Tetragonal NaAg2PS4 from first principles

This crystal was modelled from NaAg2SbS4 (I-42m; itself made from KAg2SbS4 by substitution) by replacing Sb by P.

How was it computed?
LDA: plane-wave DFT (VASP), gave the structure
SevenNet-l3i5: machine-learned potential, relaxed for itself

Computing times, on virtual CPUs of a shared server
Method | k-points | One run
LDA (VASP) | 6×6×6 | 97 s on 1 CPU
SevenNet-l3i5 | n/a | under 1 s on 1 CPU
One run is the wall time to compute the 8-atom cell from scratch, at fixed geometry with those k-points, plus any analysis of its bands, orbitals and charges, which differs between methods.

The formation energy's elemental references include orthorhombic P and the S8 molecule.

Where are the atoms?
The crystal is tetragonal (I-42m). Its primitive cell in extended XYZ format, in Å:
8
Lattice="-2.9852 2.9852 4.6957 2.9852 -2.9852 4.6957 2.9852 2.9852 -4.6957" pbc="T T T"
Na 0 0 0
S 1.781 1.781 1.144
S -1.204 1.204 3.551
S 1.204 -1.204 3.551
S 1.204 1.204 5.84
Ag 0 2.985 2.348
Ag 2.985 0 2.348
P 0 0 4.696

Na has 4 S at 2.77 Å; Ag has 4 S at 2.46 Å; P has 4 S at 2.05 Å.

What does the calculation predict?
Property | LDA | SevenNet-l3i5
Band gap (eV) | 1.49 | n/a
Formation energy (eV/atom) | −0.499 | −0.433
Volume per atom (Å³) | 20.92 | 22.98
Bulk modulus (GPa) | n/a | 38
Harmonic-mean electron mass (m_e) | 0.235 | n/a
Harmonic-mean hole mass (m_e) | 0.61 | n/a

In LDA the gap is indirect; the valence edge is mainly S p and Ag d; the conduction edge is mainly S s and Ag s. Local-orbital RPBE in the program SIESTA disagrees on the band gap, giving 2.07 eV.

What is known of its stability?
At 0 K, SevenNet-l3i5 finds a vibration that is very soft or unstable.